Relaxed structures from a DFT study of interstitial Al in ZnTe (F-43m)

They can include metastable forms and reference structures, such as a clean host or a free molecule. Learned potentials proposed many of the starting structures, and made any amorphous part.

A periodic cell (AlTe27Zn27, net moment 1 μB), relaxed in HSE06:
55
Lattice="9.1221 0 -9.1221 0 9.1221 -9.1221 9.1221 9.1221 0" pbc="T T T"
Te 13.758 13.697 -16.835
Te 10.636 10.693 -16.704
Te 16.737 16.734 -16.731
Zn 12.149 9.173 -15.191
Te 16.852 13.671 -13.752
Te 10.652 7.633 -13.676
Te 7.58 10.637 -13.674
Te 13.675 10.692 -13.665
Al 13.667 13.77 -13.677
Te 13.666 16.848 -13.676
Te 10.505 13.698 -13.584
Zn 12.157 6.107 -12.151
Zn 9.079 9.107 -12.164
Zn 15.185 15.169 -12.16
Zn 15.203 9.174 -12.138
Zn 12.05 12.151 -12.042
Te 7.57 7.569 -10.65
Te 13.675 7.638 -10.65
Te 10.644 4.573 -10.632
Te 4.543 10.634 -10.64
Te 10.579 10.574 -10.587
Te 16.716 10.689 -10.627
Te 7.577 13.661 -10.638
Te 10.605 16.734 -10.606
Te 13.59 13.676 -10.491
Zn 9.115 0.054 -9.102
Zn 6.064 3.046 -9.07
Zn 9.104 6.085 -9.115
Zn 6.054 9.103 -9.142
Zn 12.164 9.117 -9.082
Zn 9.11 12.179 -9.106
Zn 2.978 6.121 -9.036
Te 7.585 4.578 -7.577
Te 4.542 7.631 -7.568
Te 10.63 7.581 -7.588
Te 7.634 10.569 -7.64
Te 13.673 10.638 -7.579
Te 10.641 13.659 -7.577
Zn 6.179 12.147 -6.17
Zn 6.102 0.022 -6.103
Zn 3.045 3.044 -6.052
Zn 0.064 6.121 -6.115
Zn 6.062 6.107 -6.059
Zn 12.145 6.079 -6.076
Zn 9.137 9.113 -6.053
Zn 9.085 3.055 -6.05
Te 4.548 4.572 -4.545
Te 7.566 7.636 -4.542
Te 10.641 10.637 -4.546
Zn 2.991 0.02 -2.996
Zn 0.03 3.045 -3.035
Zn 6.057 3.041 -3.039
Zn 9.028 6.127 -2.975
Zn 6.122 6.131 -0.066
Zn 3.05 3.051 -0.01

A periodic cell (AlTe27Zn27, charge -1), relaxed in HSE06:
55
Lattice="9.1221 0 -9.1221 0 9.1221 -9.1221 9.1221 9.1221 0" pbc="T T T"
Zn 12.113 12.108 -18.059
Zn 18.124 18.17 -18.141
Te 16.474 16.541 -16.964
Te 10.581 10.549 -16.658
Te 13.655 13.694 -16.643
Zn 9.047 6.449 -15.284
Zn 15.289 18.173 -15.316
Zn 9.143 12.184 -15.176
Zn 12.183 9.182 -15.122
Zn 15.288 12.286 -15.142
Te 7.665 10.544 -13.743
Te 13.718 10.748 -13.673
Te 10.649 13.738 -13.672
Te 13.735 16.769 -13.653
Te 10.686 7.662 -13.639
Te 16.851 13.794 -13.629
Zn 6.267 12.099 -12.211
Zn 6.142 6.153 -12.109
Zn 3.096 9.136 -12.097
Zn 9.205 9.177 -12.143
Zn 15.145 9.192 -12.107
Zn 12.187 12.25 -12.139
Zn 9.132 3.082 -11.991
Te 13.419 7.681 -10.903
Te 7.67 13.694 -10.664
Te 7.622 7.72 -10.597
Te 16.694 10.639 -10.578
Te 10.656 10.743 -10.609
Te 4.563 10.751 -10.634
Te 13.717 13.75 -10.607
Te 10.659 16.77 -10.581
Te 10.384 4.519 -10.178
Zn 12.217 9.19 -9.171
Zn 6.095 3.094 -9.075
Zn 3.086 6.148 -9.066
Zn 6.092 9.263 -9.107
Zn 9.181 12.28 -9.046
Zn 9.031 6.307 -8.913
Te 7.626 4.608 -7.556
Te 4.597 7.719 -7.583
Te 13.715 10.646 -7.598
Te 7.646 10.735 -7.554
Te 10.698 7.747 -7.529
Te 10.679 13.798 -7.485
Zn 6.273 6.316 -6.158
Zn 3.154 3.101 -6.038
Zn 12.173 6.161 -6.036
Zn 9.195 9.268 -6.001
Te 5.022 4.498 -4.828
Te 7.667 7.749 -4.497
Te 10.718 10.734 -4.455
Zn 1.817 4.921 -4.18
Zn 9.159 6.157 -3.023
Al 3.639 4.895 -2.475
Zn 5.342 5.472 -0.726

A periodic cell (AlTe27Zn27, charge +3), relaxed in DD-RSH-CAM:
55
Lattice="9.1221 0 -9.1221 0 9.1221 -9.1221 9.1221 9.1221 0" pbc="T T T"
Te 10.712 10.636 -16.715
Te 13.709 13.653 -16.739
Te 16.72 16.655 -16.725
Te 10.652 7.578 -13.672
Te 13.709 10.622 -13.709
Te 10.65 13.682 -13.679
Te 16.736 13.653 -13.71
Te 13.668 16.704 -13.668
Te 7.61 10.635 -13.613
Zn 6.265 6.092 -12.162
Zn 9.165 9.083 -12.157
Zn 12.167 11.987 -12.16
Al 12.162 15.198 -12.162
Te 10.65 4.556 -10.655
Te 13.671 7.577 -10.656
Te 16.713 10.634 -10.712
Te 13.677 13.686 -10.651
Te 10.657 16.705 -10.658
Te 7.62 7.632 -10.606
Te 10.618 10.623 -10.617
Te 4.595 10.658 -10.609
Te 7.592 13.653 -10.617
Zn 9.164 6.084 -9.163
Zn 12.16 9.08 -9.165
Zn 6.102 9.147 -9.1
Zn 9.117 12.157 -9.112
Zn 8.953 0.173 -8.953
Zn 6.229 2.896 -8.972
Zn 3.043 6.091 -8.941
Te 7.602 4.629 -7.601
Te 4.597 7.631 -7.582
Te 10.608 7.628 -7.621
Te 13.613 10.634 -7.612
Te 7.606 10.655 -7.6
Te 10.618 13.654 -7.589
Zn 12.166 6.091 -6.263
Zn 6.248 0.172 -6.247
Zn 8.98 2.902 -6.222
Zn 3.035 3.076 -6.05
Zn 9.107 9.143 -6.099
Zn 6.091 12.156 -6.09
Zn 0.033 6.076 -6.049
Zn 6.043 6.085 -6.039
Zn 3.045 9.082 -6.037
Te 4.552 4.555 -4.552
Te 7.587 7.628 -4.596
Te 10.611 10.657 -4.593
Zn 3.043 0.188 -3.04
Zn 0.029 3.074 -3.048
Zn 6.052 3.077 -3.032
Zn 3.041 6.069 -3.042
Zn 8.945 6.09 -3.04
Zn 6.041 9.08 -3.046
Zn 3.046 3.077 -0.032
Zn 6.049 6.075 -0.036

A periodic cell (AlTe27Zn27, charge +2, net moment 1 μB), relaxed in DD-RSH-CAM:
55
Lattice="9.1221 0 -9.1221 0 9.1221 -9.1221 9.1221 9.1221 0" pbc="T T T"
Te 10.677 10.558 -16.779
Te 13.738 13.617 -16.786
Te 16.761 16.663 -16.776
Zn 15.239 18.195 -15.276
Zn 9.166 12.129 -15.234
Zn 12.196 15.145 -15.242
Zn 12.06 8.932 -15.101
Te 7.642 10.577 -13.766
Te 13.731 16.665 -13.76
Te 13.734 10.556 -13.722
Te 10.693 13.621 -13.74
Te 10.576 7.478 -13.624
Te 16.797 13.695 -13.646
Zn 12.179 18.15 -12.265
Zn 9.12 9.138 -12.169
Zn 12.188 12.128 -12.214
Zn 9.174 15.136 -12.223
Zn 15.188 15.189 -12.177
Te 10.598 4.574 -10.724
Te 13.731 7.539 -10.687
Te 4.6 10.599 -10.737
Te 10.716 10.577 -10.693
Te 16.765 10.575 -10.687
Te 7.656 13.616 -10.708
Te 13.733 13.599 -10.693
Te 10.694 16.651 -10.714
Te 7.575 7.613 -10.623
Zn 12.227 9.069 -9.167
Zn 9.227 12.145 -9.226
Zn 15.239 12.087 -9.166
Zn 12.175 15.103 -9.221
Zn 6.165 15.158 -9.21
Zn 9.151 18.135 -9.215
Zn 9.129 6.066 -9.113
Al 6.056 9.136 -9.109
Te 7.644 4.475 -7.661
Te 10.712 7.541 -7.658
Te 7.687 10.595 -7.652
Te 13.721 10.584 -7.653
Te 4.582 7.514 -7.633
Te 10.685 13.631 -7.634
Zn 4.394 10.673 -7.445
Zn 9.144 15.148 -6.156
Zn 6.173 5.98 -6.104
Zn 9.217 9.025 -6.106
Zn 12.214 12.105 -6.144
Zn 6.234 12.211 -6.038
Te 4.582 4.51 -4.618
Te 7.663 7.528 -4.622
Te 10.683 10.606 -4.613
Zn 6.174 3.025 -3.156
Zn 3.111 6.025 -3.07
Zn 6.174 9.012 -3.07
Zn 9.156 12.075 -3.079
Zn 2.99 3.093 -0.157

A periodic cell (AlTe27Zn27, charge +1), relaxed in DD-RSH-CAM:
55
Lattice="9.1221 0 -9.1221 0 9.1221 -9.1221 9.1221 9.1221 0" pbc="T T T"
Te 10.682 10.549 -16.781
Te 13.744 13.625 -16.8
Te 16.764 16.66 -16.782
Zn 9.188 12.109 -15.252
Zn 12.209 15.127 -15.256
Zn 15.237 18.188 -15.272
Te 7.661 10.571 -13.779
Te 13.73 16.646 -13.761
Te 13.73 10.545 -13.727
Te 10.691 13.619 -13.739
Te 10.563 7.502 -13.614
Te 16.768 13.701 -13.648
Zn 12.185 18.148 -12.276
Zn 12.206 12.109 -12.233
Zn 9.176 15.151 -12.221
Zn 6.103 6.107 -12.134
Zn 9.075 9.107 -12.124
Te 4.612 10.615 -10.837
Te 10.59 4.587 -10.701
Te 13.733 7.538 -10.691
Te 10.728 10.57 -10.71
Te 16.769 10.573 -10.694
Te 7.664 13.613 -10.713
Te 13.736 13.59 -10.711
Te 10.705 16.652 -10.703
Te 7.484 7.706 -10.53
Zn 12.224 9.066 -9.164
Zn 9.257 12.143 -9.237
Zn 15.243 12.09 -9.169
Zn 12.178 15.071 -9.219
Zn 6.161 15.154 -9.209
Zn 9.159 18.152 -9.204
Zn 9.085 6.109 -9.143
Al 5.882 9.293 -8.934
Te 7.663 4.463 -7.662
Te 10.716 7.525 -7.657
Te 7.786 10.605 -7.663
Te 4.577 7.392 -7.618
Te 13.721 10.587 -7.648
Te 10.677 13.631 -7.625
Zn 4.419 10.692 -7.479
Zn 6.177 5.942 -6.099
Zn 9.232 9.024 -6.11
Zn 12.206 12.103 -6.133
Zn 6.256 12.164 -6.079
Zn 9.14 15.152 -6.133
Zn 2.985 8.892 -6.028
Te 4.574 4.509 -4.605
Te 7.656 7.529 -4.63
Te 10.673 10.606 -4.599
Zn 6.191 3.025 -3.187
Zn 3.084 6.033 -3.067
Zn 6.159 9.029 -3.082
Zn 9.15 12.109 -3.078
Zn 3.025 3.052 -0.191

A periodic cell (AlTe27Zn27, net moment 1 μB), relaxed in DD-RSH-CAM:
55
Lattice="9.1221 0 -9.1221 0 9.1221 -9.1221 9.1221 9.1221 0" pbc="T T T"
Te 13.761 13.7 -16.827
Te 10.638 10.696 -16.702
Te 16.736 16.734 -16.731
Zn 12.153 9.18 -15.187
Te 16.845 13.673 -13.754
Te 10.656 7.637 -13.674
Te 7.581 10.638 -13.676
Te 13.676 10.711 -13.665
Al 13.666 13.768 -13.677
Te 13.666 16.823 -13.676
Te 10.513 13.701 -13.582
Zn 12.157 6.105 -12.151
Zn 9.077 9.105 -12.167
Zn 15.199 9.18 -12.142
Zn 15.197 15.168 -12.148
Zn 12.041 12.143 -12.034
Te 13.674 7.641 -10.654
Te 10.644 4.573 -10.63
Te 7.576 7.574 -10.645
Te 4.541 10.635 -10.64
Te 10.571 10.565 -10.58
Te 16.715 10.692 -10.628
Te 7.575 13.657 -10.64
Te 10.606 16.734 -10.606
Te 13.589 13.679 -10.499
Zn 9.116 0.055 -9.101
Zn 6.064 3.049 -9.072
Zn 9.104 6.083 -9.116
Zn 6.051 9.101 -9.144
Zn 12.166 9.117 -9.082
Zn 9.11 12.18 -9.105
Zn 2.979 6.123 -9.035
Te 7.586 4.579 -7.577
Te 4.542 7.635 -7.565
Te 10.623 7.587 -7.596
Te 7.641 10.559 -7.648
Te 13.676 10.639 -7.578
Te 10.643 13.657 -7.575
Zn 6.187 12.139 -6.18
Zn 6.099 0.014 -6.099
Zn 0.065 6.124 -6.114
Zn 6.062 6.106 -6.06
Zn 12.131 6.078 -6.089
Zn 9.138 9.111 -6.05
Zn 3.047 3.043 -6.05
Zn 9.088 3.058 -6.049
Te 4.548 4.575 -4.544
Te 7.563 7.64 -4.543
Te 10.642 10.637 -4.544
Zn 2.994 0.012 -2.999
Zn 0.029 3.047 -3.035
Zn 6.055 3.038 -3.041
Zn 9.026 6.129 -2.976
Zn 6.121 6.133 -0.067
Zn 3.051 3.054 -0.006

A periodic cell (AlTe27Zn27, charge -1), relaxed in DD-RSH-CAM:
55
Lattice="9.1221 0 -9.1221 0 9.1221 -9.1221 9.1221 9.1221 0" pbc="T T T"
Zn 12.116 12.112 -18.058
Zn 18.11 18.153 -18.142
Te 16.413 16.511 -17.022
Te 10.57 10.535 -16.656
Te 13.662 13.689 -16.625
Zn 9.014 6.48 -15.316
Zn 15.29 18.158 -15.331
Zn 9.141 12.183 -15.179
Zn 12.2 9.19 -15.122
Zn 15.315 12.293 -15.132
Te 7.67 10.528 -13.751
Te 10.67 7.68 -13.654
Te 13.733 10.763 -13.671
Te 10.645 13.736 -13.672
Te 16.885 13.799 -13.616
Te 13.739 16.775 -13.647
Zn 6.272 12.104 -12.208
Zn 6.146 6.145 -12.113
Zn 3.102 9.144 -12.093
Zn 9.206 9.185 -12.123
Zn 15.122 9.16 -12.105
Zn 12.186 12.25 -12.139
Zn 9.131 3.062 -11.959
Te 13.348 7.629 -10.972
Te 7.687 13.69 -10.656
Te 7.612 7.724 -10.597
Te 16.669 10.619 -10.576
Te 4.565 10.768 -10.635
Te 10.656 10.761 -10.591
Te 13.716 13.75 -10.607
Te 10.668 16.776 -10.579
Te 10.382 4.537 -10.168
Zn 12.216 9.159 -9.194
Zn 6.097 3.101 -9.073
Zn 3.082 6.141 -9.06
Zn 6.083 9.27 -9.115
Zn 9.191 12.291 -9.017
Zn 9.03 6.328 -8.907
Te 7.63 4.613 -7.559
Te 4.598 7.722 -7.591
Te 13.715 10.627 -7.624
Te 7.646 10.73 -7.557
Te 10.706 7.756 -7.515
Te 10.695 13.802 -7.447
Zn 6.283 6.334 -6.16
Zn 3.195 3.081 -6.04
Zn 12.176 6.161 -6.029
Zn 9.202 9.283 -5.993
Te 5.034 4.52 -4.823
Te 7.681 7.756 -4.487
Te 10.729 10.752 -4.446
Zn 1.802 4.945 -4.207
Zn 9.165 6.158 -3.018
Al 3.629 4.86 -2.476
Zn 5.357 5.479 -0.709

A periodic cell (AlTe27Zn27, charge +2, atomic moments summing to 0.6 μB), relaxed in r2SCAN+rVV10:
55
Lattice="9.1221 0 -9.1221 0 9.1221 -9.1221 9.1221 9.1221 0" pbc="T T T"
Zn 12.068 12.063 -18.232
Zn 18.21 18.22 -18.217
Te 10.605 10.561 -16.669
Te 13.669 13.56 -16.7
Te 16.709 16.64 -16.671
Zn 9.105 12.136 -15.206
Zn 6.1 9.153 -15.087
Te 10.654 13.67 -13.687
Te 10.599 7.534 -13.64
Te 7.619 10.632 -13.615
Te 13.634 10.558 -13.637
Te 16.677 13.611 -13.616
Te 13.666 16.697 -13.554
Zn 6.077 5.986 -12.053
Zn 9.094 9.049 -12.125
Zn 15.183 9.093 -12.118
Zn 6.018 12.107 -12.13
Zn 12.182 12.139 -12.136
Zn 18.185 12.097 -12.099
Zn 2.944 9.116 -12.042
Te 10.588 10.631 -10.657
Te 7.649 13.575 -10.686
Te 10.577 4.488 -10.589
Te 13.63 7.514 -10.626
Te 7.561 7.568 -10.593
Te 4.536 10.583 -10.584
Te 16.67 10.576 -10.585
Te 13.638 13.626 -10.566
Te 10.601 16.662 -10.56
Zn 6.161 15.041 -9.2
Zn 9.022 5.984 -9.106
Zn 6.029 9.062 -9.053
Zn 12.05 9.147 -9.132
Zn 9.103 12.108 -9.057
Zn 15.176 12.112 -9.087
Zn 3.008 6.04 -9.048
Zn 13.857 7.608 -7.767
Te 4.521 7.542 -7.551
Te 10.523 7.571 -7.572
Te 7.559 10.589 -7.568
Te 10.603 13.618 -7.554
Te 7.534 4.5 -7.546
Te 13.627 10.602 -7.542
Al 12.202 6.123 -6.107
Zn 6.021 6.033 -6.035
Zn 3.008 9.049 -6.04
Zn 9.013 9.116 -5.973
Zn 6.081 12.057 -5.977
Zn 12.074 12.126 -5.988
Zn 9.102 15.091 -5.99
Te 4.519 4.494 -4.517
Te 7.528 7.537 -4.512
Te 10.582 10.581 -4.494
Zn 2.948 5.969 -3.02
Zn 9.119 6.097 -3.027

A periodic cell (AlTe27Zn27, atomic moments summing to 0.5 μB), relaxed in r2SCAN+rVV10:
55
Lattice="9.1221 0 -9.1221 0 9.1221 -9.1221 9.1221 9.1221 0" pbc="T T T"
Te 10.522 10.651 -16.686
Te 13.694 13.832 -16.738
Te 16.722 16.713 -16.747
Zn 12.093 9.14 -15.145
Te 10.618 7.548 -13.681
Te 7.599 10.619 -13.708
Te 10.622 13.689 -13.681
Te 16.739 13.665 -13.693
Te 13.69 16.715 -13.706
Te 13.595 10.633 -13.524
Zn 9.133 9.123 -12.187
Zn 15.197 15.199 -12.199
Zn 12.167 6.079 -12.148
Zn 15.207 9.115 -12.141
Zn 12.096 12.209 -12.091
Te 4.62 10.648 -10.776
Te 7.637 7.551 -10.7
Te 16.722 10.657 -10.654
Te 7.624 13.682 -10.687
Te 10.65 16.762 -10.661
Te 10.676 4.524 -10.629
Te 13.694 7.59 -10.65
Te 10.656 10.605 -10.649
Te 13.681 13.712 -10.649
Zn 6.171 9.128 -9.211
Zn 9.214 12.205 -9.199
Zn 6.088 3.068 -9.14
Zn 3.049 6.129 -9.142
Zn 9.156 6.082 -9.143
Zn 12.195 9.12 -9.12
Zn 18.218 9.129 -9.134
Zn 3.087 12.138 -9.099
Te 7.786 10.628 -7.707
Te 7.595 4.59 -7.625
Te 4.572 7.625 -7.607
Te 10.669 7.583 -7.621
Te 13.699 10.65 -7.622
Te 10.668 13.712 -7.628
Al 4.661 10.783 -7.521
Zn 3.066 3.071 -6.108
Zn 9.055 3.08 -6.063
Zn 6.1 6.113 -6.096
Zn 12.133 6.104 -6.053
Zn 9.184 9.112 -6.109
Zn 15.203 9.122 -6.113
Zn 9.107 15.193 -6.114
Zn 6.122 12.158 -6.05
Te 4.572 4.594 -4.595
Te 7.606 7.643 -4.583
Te 10.664 10.658 -4.596
Zn 6.119 3.076 -3.134
Zn 9.122 6.131 -3.055
Zn 12.176 9.129 -3.09
Zn 0.028 3.045 -3.047
Zn 6.131 6.101 -0.061

A periodic cell (AlTe27Zn27, atomic moments summing to 0.5 μB), relaxed in r2SCAN+rVV10:
55
Lattice="9.1221 0 -9.1221 0 9.1221 -9.1221 9.1221 9.1221 0" pbc="T T T"
Zn 12.09 12.159 -18.159
Te 16.704 16.679 -16.763
Te 10.614 10.583 -16.705
Te 13.624 13.679 -16.584
Zn 15.212 12.164 -15.169
Te 10.665 7.578 -13.682
Te 7.648 10.591 -13.737
Te 13.689 10.635 -13.685
Te 10.666 13.659 -13.687
Te 16.738 13.701 -13.688
Te 13.696 16.749 -13.683
Zn 6.188 12.162 -12.259
Zn 9.107 3.051 -12.159
Zn 6.094 6.108 -12.169
Zn 9.16 9.121 -12.166
Zn 12.19 12.169 -12.159
Te 7.601 7.635 -10.653
Te 13.691 7.738 -10.662
Te 10.665 10.637 -10.655
Te 16.729 10.635 -10.653
Te 7.762 13.681 -10.727
Te 13.7 13.694 -10.653
Te 10.667 16.75 -10.661
Te 10.52 4.579 -10.572
Te 4.577 10.663 -10.65
Zn 3.063 6.11 -9.143
Zn 9.054 6.13 -9.078
Zn 12.141 9.15 -9.1
Zn 6.112 9.161 -9.117
Zn 9.178 12.168 -9.137
Zn 15.207 12.166 -9.143
Te 7.608 4.538 -7.624
Te 4.579 7.63 -7.629
Te 10.637 7.613 -7.593
Te 13.692 10.64 -7.618
Te 7.62 10.685 -7.609
Te 10.665 13.705 -7.62
Zn 6.152 6.125 -6.176
Zn 3.067 3.057 -6.118
Zn 9.14 3.057 -6.096
Zn 0.011 6.095 -6.099
Zn 3.063 9.113 -6.069
Zn 15.207 9.109 -6.124
Zn 9.142 9.171 -6.088
Zn 12.124 6.121 -6.018
Te 4.654 4.581 -4.707
Te 7.637 7.611 -4.596
Te 10.662 10.686 -4.567
Zn 3.051 0.034 -3.062
Zn 9.209 6.118 -3.108
Zn 6.129 9.15 -3.094
Zn 3.055 6.078 -3.048
Al 4.564 4.634 -1.54
Zn 6.071 6.044 -0.033
Zn 9.101 9.101 -0.02
